Relaxed structures: Au9CuAg2

Hydrostatic pressure was applied to Au9CuAg2. The atoms and the lattice relaxed at each pressure.

Au9CuAg2 (Cmmm), at 4 GPa, relaxed in r2SCAN:
{"group": "Cmmm", "cell": {"a": 3.988, "b": 12.215, "c": 8.173}, "sites": [["Ag", "4i", 0, 0.3354, 0], ["Au", "2d", 0, 0, 0.5], ["Au", "4j", 0, 0.3335, 0.5], ["Au", "4l", 0, 0.5, 0.2373], ["Au", "8n", 0, 0.1644, 0.2433], ["Cu", "2a", 0, 0, 0]]}

Au9CuAg2 (Cmmm), at 4 GPa, relaxed in PBEsol:
{"group": "Cmmm", "cell": {"a": 3.959, "b": 12.092, "c": 8.088}, "sites": [["Ag", "4i", 0, 0.3356, 0], ["Au", "2d", 0, 0, 0.5], ["Au", "4j", 0, 0.3335, 0.5], ["Au", "4l", 0, 0.5, 0.2387], ["Au", "8n", 0, 0.1647, 0.2435], ["Cu", "2a", 0, 0, 0]]}

Au9CuAg2 (Cmmm), at 4 GPa, relaxed in HSE06:
{"group": "Cmmm", "cell": {"a": 3.995, "b": 12.218, "c": 8.2}, "sites": [["Ag", "4i", 0, 0.3358, 0], ["Au", "2d", 0, 0, 0.5], ["Au", "4j", 0, 0.3335, 0.5], ["Au", "4l", 0, 0.5, 0.2402], ["Au", "8n", 0, 0.1649, 0.2448], ["Cu", "2a", 0, 0, 0]]}

Au9CuAg2 (Cmmm), at 8 GPa, relaxed in r2SCAN:
{"group": "Cmmm", "cell": {"a": 3.961, "b": 12.117, "c": 8.11}, "sites": [["Ag", "4i", 0, 0.3355, 0], ["Au", "2d", 0, 0, 0.5], ["Au", "4j", 0, 0.3335, 0.5], ["Au", "4l", 0, 0.5, 0.2375], ["Au", "8n", 0, 0.1645, 0.2431], ["Cu", "2a", 0, 0, 0]]}

Au9CuAg2 (Cmmm), at 8 GPa, relaxed in PBEsol:
{"group": "Cmmm", "cell": {"a": 3.935, "b": 12.015, "c": 8.022}, "sites": [["Ag", "4i", 0, 0.3355, 0], ["Au", "2d", 0, 0, 0.5], ["Au", "4j", 0, 0.3335, 0.5], ["Au", "4l", 0, 0.5, 0.2386], ["Au", "8n", 0, 0.1647, 0.2433], ["Cu", "2a", 0, 0, 0]]}

Au9CuAg2 (Cmmm), at 8 GPa, relaxed in HSE06:
{"group": "Cmmm", "cell": {"a": 3.966, "b": 12.116, "c": 8.132}, "sites": [["Ag", "4i", 0, 0.3358, 0], ["Au", "2d", 0, 0, 0.5], ["Au", "4j", 0, 0.3335, 0.5], ["Au", "4l", 0, 0.5, 0.24], ["Au", "8n", 0, 0.1649, 0.2444], ["Cu", "2a", 0, 0, 0]]}

Au9CuAg2 (Cmmm), at 16 GPa, relaxed in r2SCAN (doubtful):
{"group": "Cmmm", "cell": {"a": 3.918, "b": 11.962, "c": 7.994}, "sites": [["Ag", "4i", 0, 0.3354, 0], ["Au", "2d", 0, 0, 0.5], ["Au", "4j", 0, 0.3335, 0.5], ["Au", "4l", 0, 0.5, 0.2376], ["Au", "8n", 0, 0.1646, 0.2427], ["Cu", "2a", 0, 0, 0]]}

Au9CuAg2 (Cmmm), at 16 GPa, relaxed in PBEsol:
{"group": "Cmmm", "cell": {"a": 3.896, "b": 11.879, "c": 7.913}, "sites": [["Ag", "4i", 0, 0.3354, 0], ["Au", "2d", 0, 0, 0.5], ["Au", "4j", 0, 0.3335, 0.5], ["Au", "4l", 0, 0.5, 0.2384], ["Au", "8n", 0, 0.1647, 0.2429], ["Cu", "2a", 0, 0, 0]]}

Au9CuAg2 (Cmmm), at 16 GPa, relaxed in HSE06:
{"group": "Cmmm", "cell": {"a": 3.921, "b": 11.958, "c": 8.008}, "sites": [["Ag", "4i", 0, 0.3357, 0], ["Au", "2d", 0, 0, 0.5], ["Au", "4j", 0, 0.3335, 0.5], ["Au", "4l", 0, 0.5, 0.2397], ["Au", "8n", 0, 0.1649, 0.2438], ["Cu", "2a", 0, 0, 0]]}
